Relaxed structures: CdO

Biaxial strain was applied to CdO in the (10-10) plane. Positive strain is tensile. The atoms and the rest of the lattice relaxed, so that the only stress is the imposed one.

CdO (P63mc), relaxed in r2SCAN+D4 (our DFT code):
{"group": "P6_3mc", "cell": {"a": 3.665, "c": 5.515}, "sites": [["Cd", "2b", "1/3", "2/3", 0.4997], ["O", "2b", "1/3", "2/3", 0.903]]}

CdO (P63mc), relaxed in HISS (our DFT code):
{"group": "P6_3mc", "cell": {"a": 3.611, "c": 5.667}, "sites": [["Cd", "2b", "1/3", "2/3", 0.5073], ["O", "2b", "1/3", "2/3", 0.8954]]}

CdO (P63mc), +1.5% biaxial strain in the (10-10) plane, relaxed in r2SCAN (our DFT code):
{"group": "Cmc2_1", "cell": {"a": 3.707, "b": 6.188, "c": 5.71}, "sites": [["Cd", "4a", 0, 0.1697, 0.493], ["O", "4a", 0, 0.1707, 0.1043]]}

CdO (P63mc), +1.5% biaxial strain in the (10-10) plane, relaxed in PBEsol (VASP):
{"group": "Cmc2_1", "cell": {"a": 3.692, "b": 6.163, "c": 5.775}, "sites": [["Cd", "4a", 0, 0.3308, 0.5095], ["O", "4a", 0, 0.329, 0.8932]]}

CdO (P63mc), +1.5% biaxial strain in the (10-10) plane, relaxed in vdW-DF3-opt2 (Quantum ESPRESSO):
{"group": "Cmc2_1", "cell": {"a": 3.709, "b": 6.191, "c": 5.823}, "sites": [["Cd", "4a", 0, 0.1695, 0.4898], ["O", "4a", 0, 0.1708, 0.1075]]}

CdO (P63mc), +1.5% biaxial strain in the (10-10) plane, relaxed in r2SCAN+D4 (our DFT code):
{"group": "Cmc2_1", "cell": {"a": 3.719, "b": 6.204, "c": 5.603}, "sites": [["Cd", "4a", 0, 0.3301, 0.5032], ["O", "4a", 0, 0.3293, 0.8995]]}

CdO (P63mc), +1.5% biaxial strain in the (10-10) plane, relaxed in HSE06 (our DFT code):
{"group": "Cmc2_1", "cell": {"a": 3.688, "b": 6.168, "c": 5.793}, "sites": [["Cd", "4a", 0, 0.3308, 0.5101], ["O", "4a", 0, 0.3296, 0.8926]]}

CdO (P63mc), +1.5% biaxial strain in the (10-10) plane, relaxed in HISS (our DFT code):
{"group": "Cmc2_1", "cell": {"a": 3.665, "b": 6.128, "c": 5.754}, "sites": [["Cd", "4a", 0, 0.1694, 0.49], ["O", "4a", 0, 0.1703, 0.1073]]}

CdO (P63mc), +1.5% biaxial strain in the (10-10) plane, relaxed in LDA (CP2K):
{"group": "Cmc2_1", "cell": {"a": 3.657, "b": 6.098, "c": 5.713}, "sites": [["Cd", "4a", 0, 0.3303, 0.5096], ["O", "4a", 0, 0.3291, 0.8931]]}

CdO (P63mc), +3% biaxial strain in the (10-10) plane, relaxed in r2SCAN (our DFT code):
{"group": "Cmc2_1", "cell": {"a": 3.762, "b": 6.042, "c": 5.795}, "sites": [["Cd", "4a", 0, 0.1728, 0.4903], ["O", "4a", 0, 0.1752, 0.107]]}

CdO (P63mc), +3% biaxial strain in the (10-10) plane, relaxed in PBEsol (VASP):
{"group": "Cmc2_1", "cell": {"a": 3.746, "b": 6.021, "c": 5.86}, "sites": [["Cd", "4a", 0, 0.1721, 0.4879], ["O", "4a", 0, 0.1756, 0.1094]]}

CdO (P63mc), +3% biaxial strain in the (10-10) plane, relaxed in vdW-DF3-opt2 (Quantum ESPRESSO):
{"group": "Cmc2_1", "cell": {"a": 3.764, "b": 6.049, "c": 5.909}, "sites": [["Cd", "4a", 0, 0.1726, 0.4874], ["O", "4a", 0, 0.1752, 0.1099]]}

CdO (P63mc), +3% biaxial strain in the (10-10) plane, relaxed in r2SCAN+D4 (our DFT code):
{"group": "Cmc2_1", "cell": {"a": 3.774, "b": 6.053, "c": 5.686}, "sites": [["Cd", "4a", 0, 0.3268, 0.5063], ["O", "4a", 0, 0.3246, 0.8964]]}

CdO (P63mc), +3% biaxial strain in the (10-10) plane, relaxed in HSE06 (our DFT code):
{"group": "Cmc2_1", "cell": {"a": 3.742, "b": 6.042, "c": 5.879}, "sites": [["Cd", "4a", 0, 0.1718, 0.4877], ["O", "4a", 0, 0.1743, 0.1096]]}

CdO (P63mc), +3% biaxial strain in the (10-10) plane, relaxed in HISS (our DFT code):
{"group": "Cmc2_1", "cell": {"a": 3.719, "b": 6.002, "c": 5.839}, "sites": [["Cd", "4a", 0, 0.1722, 0.4878], ["O", "4a", 0, 0.1741, 0.1095]]}

CdO (P63mc), +3% biaxial strain in the (10-10) plane, relaxed in LDA (CP2K):
{"group": "Cmc2_1", "cell": {"a": 3.711, "b": 5.95, "c": 5.797}, "sites": [["Cd", "4a", 0, 0.1728, 0.4878], ["O", "4a", 0, 0.1757, 0.1095]]}

CdO (P63mc), +4.5% biaxial strain in the (10-10) plane, relaxed in r2SCAN (our DFT code):
{"group": "Cmc2_1", "cell": {"a": 3.817, "b": 5.894, "c": 5.879}, "sites": [["Cd", "4a", 0, 0.176, 0.4879], ["O", "4a", 0, 0.1805, 0.1094]]}

CdO (P63mc), +4.5% biaxial strain in the (10-10) plane, relaxed in PBEsol (VASP):
{"group": "Cmc2_1", "cell": {"a": 3.801, "b": 5.877, "c": 5.945}, "sites": [["Cd", "4a", 0, 0.3253, 0.5144], ["O", "4a", 0, 0.3191, 0.8883]]}

CdO (P63mc), +4.5% biaxial strain in the (10-10) plane, relaxed in LDA (Quantum ESPRESSO):
{"group": "Cmc2_1", "cell": {"a": 3.759, "b": 5.786, "c": 5.827}, "sites": [["Cd", "4a", 0, 0.1762, 0.4865], ["O", "4a", 0, 0.1813, 0.1108]]}

CdO (P63mc), +4.5% biaxial strain in the (10-10) plane, relaxed in vdW-DF3-opt2 (Quantum ESPRESSO):
{"group": "Cmc2_1", "cell": {"a": 3.819, "b": 5.905, "c": 5.995}, "sites": [["Cd", "4a", 0, 0.3246, 0.5149], ["O", "4a", 0, 0.3196, 0.8878]]}

CdO (P63mc), +4.5% biaxial strain in the (10-10) plane, relaxed in r2SCAN+D4 (our DFT code):
{"group": "Cmc2_1", "cell": {"a": 3.829, "b": 5.896, "c": 5.769}, "sites": [["Cd", "4a", 0, 0.3232, 0.5091], ["O", "4a", 0, 0.3191, 0.8937]]}

CdO (P63mc), +4.5% biaxial strain in the (10-10) plane, relaxed in HSE06 (our DFT code):
{"group": "Cmc2_1", "cell": {"a": 3.797, "b": 5.917, "c": 5.964}, "sites": [["Cd", "4a", 0, 0.1743, 0.4858], ["O", "4a", 0, 0.1785, 0.1115]]}

CdO (P63mc), +4.5% biaxial strain in the (10-10) plane, relaxed in HISS (our DFT code):
{"group": "Cmc2_1", "cell": {"a": 3.773, "b": 5.877, "c": 5.924}, "sites": [["Cd", "4a", 0, 0.325, 0.5142], ["O", "4a", 0, 0.3218, 0.8885]]}

CdO (P63mc), +4.5% biaxial strain in the (10-10) plane, other dimensions held, relaxed in r2SCAN (our DFT code):
{"group": "Cmc2_1", "cell": {"a": 3.817, "b": 6.326, "c": 5.879}, "sites": [["Cd", "4a", 0, 0.3305, 0.5082], ["O", "4a", 0, 0.329, 0.8945]]}

CdO (P63mc), +4.5% biaxial strain in the (10-10) plane, other dimensions held, relaxed in PBEsol (VASP):
{"group": "Cmc2_1", "cell": {"a": 3.801, "b": 6.3, "c": 5.945}, "sites": [["Cd", "4a", 0, 0.3309, 0.5103], ["O", "4a", 0, 0.3288, 0.8924]]}

CdO (P63mc), +4.5% biaxial strain in the (10-10) plane, other dimensions held, relaxed in vdW-DF3-opt2 (Quantum ESPRESSO):
{"group": "Cmc2_1", "cell": {"a": 3.819, "b": 6.329, "c": 5.995}, "sites": [["Cd", "4a", 0, 0.3307, 0.5108], ["O", "4a", 0, 0.3289, 0.8919]]}

CdO (P63mc), +4.5% biaxial strain in the (10-10) plane, other dimensions held, relaxed in r2SCAN+D4 (our DFT code):
{"group": "Cmc2_1", "cell": {"a": 3.829, "b": 6.347, "c": 5.769}, "sites": [["Cd", "4a", 0, 0.3304, 0.505], ["O", "4a", 0, 0.329, 0.8977]]}

CdO (P63mc), +4.5% biaxial strain in the (10-10) plane, other dimensions held, relaxed in HSE06 (our DFT code):
{"group": "Cmc2_1", "cell": {"a": 3.797, "b": 6.293, "c": 5.964}, "sites": [["Cd", "4a", 0, 0.3309, 0.5108], ["O", "4a", 0, 0.3292, 0.8919]]}

CdO (P63mc), +4.5% biaxial strain in the (10-10) plane, other dimensions held, relaxed in HISS (our DFT code):
{"group": "Cmc2_1", "cell": {"a": 3.773, "b": 6.253, "c": 5.924}, "sites": [["Cd", "4a", 0, 0.1693, 0.4894], ["O", "4a", 0, 0.1707, 0.108]]}

CdO (P63mc), +4.5% biaxial strain in the (10-10) plane, other dimensions held, relaxed in LDA (CP2K):
{"group": "Cmc2_1", "cell": {"a": 3.765, "b": 6.241, "c": 5.882}, "sites": [["Cd", "4a", 0, 0.1694, 0.4897], ["O", "4a", 0, 0.1712, 0.1076]]}
